Relaxed structures: SrPbTi2O6

In SrPbTi2O6, every Sr atom was replaced by Ca or Ba. Each began in the structure of SrPbTi2O6, and the atoms and the lattice relaxed within its symmetry.

BaPbTi2O6 (I4/mmm), held on the lattice of SrPbTi2O6, relaxed in PBE (ABINIT):
{"group": "I4/mmm", "cell": {"a": 5.579, "c": 7.914}, "sites": [["Ba", "2b", 0, 0, 0.5], ["O", "4c", 0, 0.5, 0], ["O", "8f", 0.25, 0.25, 0.25], ["Pb", "2a", 0, 0, 0], ["Ti", "4d", 0, 0.5, 0.25]]}
